Computed properties of Fe3Co2Pt4 (C2/m)

The starting structure is a calculated one from the Alexandria database (agm005667019).

We optimised the atoms and lattice with plane-wave r2SCAN in VASP, keeping the symmetry. We then ran GAM (VASP) on the result. For comparison we relaxed it with PBEsol (VASP) and the machine-learned potential MACE-MPA-0.

Computing times, on virtual CPUs of a shared Intel Xeon server
Method | k-points | One run
r2SCAN (VASP) | 9×9×4 | not given
r2SCAN (GPAW) | 9×9×4 | 23 min on 8 CPUs
PBEsol (VASP) | 9×9×4 | not given
GAM (VASP) | 9×9×4 | not given
MACE-MPA-0 | n/a | under 1 s on 1 CPU
PBEsol+DMFT (w2dynamics) | 10×10×4 | not given
One run is the wall time to compute the 9-atom cell from scratch, at fixed geometry with those k-points, plus any analysis of its bands, orbitals and charges, which differs between methods. DMFT's k-points and times are for primitive cells, which can have fewer atoms, and one run covers its bands and all the iterations of its loop.

r2SCAN tends to overstate a metal's moments. GAM is a nonseparable gradient functional of the Minnesota family, made for molecules, including those with transition metals. The density of states is a broadened average over interpolated bands, and can be 20% or more from the value at the Fermi level itself. The spins were started parallel, and another order may lie lower.

data_Fe3Co2Pt4
_symmetry_space_group_name_H-M 'C2/m'
_symmetry_Int_Tables_number 12
_cell_length_a 8.412
_cell_length_b 3.834
_cell_length_c 7.943
_cell_angle_alpha 90
_cell_angle_beta 108.48
_cell_angle_gamma 90
loop_
_atom_site_label
_atom_site_fract_x
_atom_site_fract_y
_atom_site_fract_z
Fe1 0 0 0
Fe2 0.3351 0 0.44
Co1 0.68 0 0.2364
Pt1 0.0112 0 0.3339
Pt2 0.3396 0 0.1079

Formation energy (eV/atom): r2SCAN gives −0.264, PBEsol gives −0.130, MACE-MPA-0 gives −0.149
Spin moment per atom (μB): r2SCAN gives 1.62, PBEsol gives 1.49, GAM gives 1.62
Volume per atom (Å³): r2SCAN gives 13.50, PBEsol gives 13.02, MACE-MPA-0 gives 13.65
Bulk modulus (GPa): MACE-MPA-0 gives 210
Density of states within 0.4 eV of E_F (states/eV per atom): r2SCAN gives 0.53, PBEsol gives 0.92, GAM gives 0.83

It has no band gap in r2SCAN, and the states at the Fermi level are mainly Fe d, Co d and Pt d. Dynamical mean-field theory (PBEsol+DMFT in w2dynamics; U = 7.3 eV and J = 0.88 eV on Co d; U = 6.6 eV and J = 0.82 eV on Fe d) describes the paramagnet at 600 K. Such results depend on U and J. The paramagnet is a bad metal, in which d electrons of Fe scatter too strongly to form quasiparticles, so it has no mass enhancement. It has unscreened d moments of up to 2.7 μB.

At 0 K, MACE-MPA-0 finds no imaginary vibration in a supercell of 72 atoms.